Relaxed structures: BaYCuS3

In BaYCuS3, every Y atom was replaced by Al, La, Lu or Bi. Each began in the structure of BaYCuS3, and the atoms and the lattice relaxed within its symmetry.

BaYCuS3 (Cmcm), relaxed in r2SCAN (VASP):
{"group": "Cmcm", "cell": {"a": 4.011, "b": 13.516, "c": 10.237}, "sites": [["Ba", "4c", 0, 0.2561, 0.75], ["Cu", "4c", 0, 0.4674, 0.25], ["S", "4c", 0, 0.0652, 0.25], ["S", "8f", 0, 0.3685, 0.0641], ["Y", "4a", 0, 0, 0]]}

BaYCuS3 (Cmcm), relaxed in PBEsol (VASP):
{"group": "Cmcm", "cell": {"a": 3.954, "b": 13.306, "c": 10.102}, "sites": [["Ba", "4c", 0, 0.2559, 0.75], ["Cu", "4c", 0, 0.4685, 0.25], ["S", "4c", 0, 0.0665, 0.25], ["S", "8f", 0, 0.3669, 0.0641], ["Y", "4a", 0, 0, 0]]}

BaAlCuS3 (Cmcm), relaxed in PBEsol (VASP):
{"group": "Cmcm", "cell": {"a": 3.743, "b": 13.039, "c": 9.567}, "sites": [["Al", "4a", 0, 0, 0], ["Ba", "4c", 0, 0.2524, 0.75], ["Cu", "4c", 0, 0.462, 0.25], ["S", "4c", 0, 0.061, 0.25], ["S", "8f", 0, 0.3779, 0.0421]]}

BaLaCuS3 (Cmcm), unstable to distortion according to a learned potential, relaxed in PBEsol (VASP):
{"group": "Cmcm", "cell": {"a": 4.084, "b": 13.27, "c": 10.68}, "sites": [["Ba", "4c", 0, 0.2556, 0.75], ["Cu", "4c", 0, 0.4687, 0.25], ["La", "4a", 0, 0, 0], ["S", "4c", 0, 0.0672, 0.25], ["S", "8f", 0, 0.3633, 0.0769]]}

BaLuCuS3 (Cmcm), relaxed in r2SCAN (VASP):
{"group": "Cmcm", "cell": {"a": 3.964, "b": 13.494, "c": 10.064}, "sites": [["Ba", "4c", 0, 0.2561, 0.75], ["Cu", "4c", 0, 0.4671, 0.25], ["Lu", "4a", 0, 0, 0], ["S", "4c", 0, 0.0643, 0.25], ["S", "8f", 0, 0.3701, 0.0598]]}

BaLuCuS3 (Cmcm), relaxed in PBEsol (VASP):
{"group": "Cmcm", "cell": {"a": 3.91, "b": 13.289, "c": 9.932}, "sites": [["Ba", "4c", 0, 0.2557, 0.75], ["Cu", "4c", 0, 0.468, 0.25], ["Lu", "4a", 0, 0, 0], ["S", "4c", 0, 0.0658, 0.25], ["S", "8f", 0, 0.3685, 0.0597]]}

BaBiCuS3 (Cmcm), held on the lattice of BaYCuS3, relaxed in r2SCAN (VASP):
{"group": "Cmcm", "cell": {"a": 4.012, "b": 13.517, "c": 10.238}, "sites": [["Ba", "4c", 0, 0.2561, 0.75], ["Bi", "4a", 0, 0, 0], ["Cu", "4c", 0, 0.4656, 0.25], ["S", "4c", 0, 0.067, 0.25], ["S", "8f", 0, 0.3623, 0.0643]]}

BaBiCuS3 (Cmcm), held on the lattice of BaYCuS3, relaxed in PBEsol (VASP):
{"group": "Cmcm", "cell": {"a": 3.954, "b": 13.305, "c": 10.102}, "sites": [["Ba", "4c", 0, 0.2559, 0.75], ["Bi", "4a", 0, 0, 0], ["Cu", "4c", 0, 0.4658, 0.25], ["S", "4c", 0, 0.0679, 0.25], ["S", "8f", 0, 0.3599, 0.0639]]}
